Relaxed structures: Ti2MoAu

Films of Ti2MoAu with (110) faces were cut to different thicknesses. Each has the bulk's composition, and bare surfaces. The in-plane lattice was held at the bulk's, and all atoms relaxed.

The (110) surface of Ti2MoAu (Fm-3m), 4.5 Å film, relaxed in r2SCAN:
8
Lattice="4.4894 0 0 0 6.3489 0 0 0 15.2277" pbc="T T F"
Au 2.245 0 6.428
Ti 0 1.572 6.625
Mo 2.245 3.174 6.639
Ti 0 4.777 6.625
Mo 0 0 8.589
Ti 2.245 1.602 8.603
Ti 2.245 4.747 8.603
Au 0 3.174 8.8

The (110) surface of Ti2MoAu (Fm-3m), 4.5 Å film, relaxed in PBEsol:
8
Lattice="4.4554 0 0 0 6.3009 0 0 0 15.2277" pbc="T T F"
Au 2.228 0 6.427
Ti 0 1.568 6.629
Ti 0 4.733 6.629
Mo 2.228 3.15 6.655
Mo 0 0 8.573
Ti 2.228 1.582 8.599
Ti 2.228 4.719 8.599
Au 0 3.15 8.801

The (110) surface of Ti2MoAu (Fm-3m), 6.7 Å film, relaxed in r2SCAN:
12
Lattice="4.4894 0 0 0 6.3489 0 0 0 17.4554" pbc="T T F"
Ti 0 1.617 6.513
Ti 0 4.732 6.513
Au 2.245 0 6.559
Mo 2.245 3.174 6.59
Mo 0 0 8.728
Ti 2.245 1.645 8.728
Au 0 3.174 8.728
Ti 2.245 4.704 8.728
Au 2.245 0 10.896
Ti 0 1.617 10.942
Mo 2.245 3.174 10.866
Ti 0 4.732 10.942

The (110) surface of Ti2MoAu (Fm-3m), 6.7 Å film, relaxed in PBEsol:
12
Lattice="4.4554 0 0 0 6.3009 0 0 0 17.4554" pbc="T T F"
Ti 0 1.608 6.526
Ti 0 4.693 6.526
Au 2.228 0 6.571
Mo 2.228 3.15 6.608
Mo 0 0 8.728
Ti 2.228 1.633 8.728
Au 0 3.15 8.728
Ti 2.228 4.668 8.728
Mo 2.228 3.15 10.848
Au 2.228 0 10.884
Ti 0 1.608 10.929
Ti 0 4.693 10.929

The (110) surface of Ti2MoAu (Fm-3m), 8.9 Å film, relaxed in r2SCAN:
16
Lattice="4.4894 0 0 0 6.3489 0 0 0 19.6831" pbc="T T F"
Au 2.245 0 6.508
Ti 0 1.622 6.513
Ti 0 4.727 6.513
Mo 2.245 3.174 6.61
Mo 0 0 8.685
Ti 2.245 1.619 8.663
Ti 2.245 4.73 8.663
Au 0 3.174 8.788
Au 2.245 0 10.895
Ti 0 1.556 11.021
Mo 2.245 3.174 10.998
Ti 0 4.793 11.021
Mo 0 0 13.073
Ti 2.245 1.552 13.17
Au 0 3.174 13.175
Ti 2.245 4.797 13.17

The (110) surface of Ti2MoAu (Fm-3m), 8.9 Å film, relaxed in PBEsol:
16
Lattice="4.4554 0 0 0 6.3009 0 0 0 19.6831" pbc="T T F"
Au 2.228 0 6.528
Ti 0 1.614 6.538
Ti 0 4.687 6.538
Mo 2.228 3.15 6.636
Mo 0 0 8.694
Ti 2.228 1.607 8.676
Ti 2.228 4.694 8.676
Au 0 3.15 8.8
Au 2.228 0 10.884
Ti 0 1.543 11.007
Mo 2.228 3.15 10.989
Ti 0 4.757 11.007
Mo 0 0 13.047
Ti 2.228 1.537 13.145
Ti 2.228 4.764 13.145
Au 0 3.15 13.155

The (110) surface of Ti2MoAu (Fm-3m), 11.1 Å film, relaxed in r2SCAN:
20
Lattice="4.4894 0 0 0 6.3489 0 0 0 21.9108" pbc="T T F"
Au 2.245 0 6.518
Ti 0 1.616 6.491
Ti 0 4.733 6.491
Mo 2.245 3.174 6.608
Mo 0 0 8.696
Ti 2.245 1.612 8.681
Ti 2.245 4.737 8.681
Au 0 3.174 8.75
Au 2.245 0 10.955
Ti 0 1.572 10.955
Mo 2.245 3.174 10.955
Ti 0 4.777 10.955
Mo 0 0 13.215
Ti 2.245 1.612 13.23
Au 0 3.174 13.161
Ti 2.245 4.737 13.23
Mo 2.245 3.174 15.303
Au 2.245 0 15.392
Ti 0 1.616 15.42
Ti 0 4.733 15.42

The (110) surface of Ti2MoAu (Fm-3m), 11.1 Å film, relaxed in PBEsol:
20
Lattice="4.4554 0 0 0 6.3009 0 0 0 21.9108" pbc="T T F"
Au 2.228 0 6.546
Ti 0 1.609 6.524
Ti 0 4.692 6.524
Mo 2.228 3.15 6.643
Mo 0 0 8.71
Ti 2.228 1.599 8.701
Ti 2.228 4.702 8.701
Au 0 3.15 8.769
Au 2.228 0 10.955
Ti 0 1.559 10.955
Mo 2.228 3.15 10.955
Ti 0 4.742 10.955
Au 0 3.15 13.142
Mo 0 0 13.2
Ti 2.228 1.599 13.21
Ti 2.228 4.702 13.21
Mo 2.228 3.15 15.268
Au 2.228 0 15.365
Ti 0 1.609 15.387
Ti 0 4.692 15.387
